Relaxed structures: Ga2AlPAs2

Films of Ga2AlPAs2 with (100) faces were cut to different thicknesses. Each has the bulk's composition, and bare surfaces. Indices refer to the conventional cell of the ordered crystal (I-4m2). The in-plane lattice was held at the bulk's, and all atoms relaxed.

The (100) surface of Ga2AlPAs2 (I-4m2), 4.0 Å film, relaxed in PBEsol (VASP):
12
Lattice="3.9563 0 0 0 16.765 0 0 0 14.9781" pbc="T T F"
As 0 0.843 5.857
As 0 7.128 5.944
Ga 1.978 5.958 6.698
Ga 0 2.952 6.981
Al 1.978 0.143 7.079
P 0 12.315 7.235
P 1.978 3.932 7.743
Al 0 8.525 7.899
Ga 1.978 11.335 7.997
Ga 0 14.341 8.28
As 1.978 15.51 9.034
As 1.978 9.226 9.121

The (100) surface of Ga2AlPAs2 (I-4m2), 5.9 Å film, relaxed in PBEsol (VASP):
18
Lattice="3.9563 0 0 0 16.765 0 0 0 16.9563" pbc="T T F"
As 0 1.485 6.226
As 0 6.946 6.244
P 0 12.593 6.345
Al 1.978 0.243 6.851
Ga 1.978 5.724 6.908
Ga 1.978 11.438 6.874
Ga 0 2.593 8.478
P 1.978 3.968 8.478
Al 0 8.084 8.478
As 1.978 9.575 8.478
Ga 0 13.683 8.478
As 1.978 15.168 8.478
Ga 1.978 5.724 10.048
Al 1.978 0.243 10.106
Ga 1.978 11.438 10.082
P 0 12.593 10.611
As 0 1.485 10.73
As 0 6.946 10.712

The (100) surface of Ga2AlPAs2 (I-4m2), 7.9 Å film, relaxed in PBEsol (VASP):
24
Lattice="3.9563 0 0 0 16.765 0 0 0 18.9344" pbc="T T F"
As 0 6.859 6.204
As 0 1.538 6.261
P 0 12.621 6.304
Ga 1.978 11.51 6.916
Al 1.978 0.352 6.998
Ga 1.978 5.739 7.038
Al 0 8.184 8.284
Ga 0 2.699 8.44
As 1.978 9.637 8.445
Ga 0 13.795 8.352
As 1.978 15.239 8.534
P 1.978 4.034 8.618
P 0 12.417 10.317
As 0 6.857 10.4
As 0 1.254 10.489
Ga 1.978 11.081 10.494
Ga 1.978 5.413 10.582
Al 1.978 16.566 10.65
Al 0 8.735 11.937
Ga 0 14.121 11.897
Ga 0 3.127 12.019
P 1.978 4.239 12.63
As 1.978 9.921 12.673
As 1.978 15.242 12.73
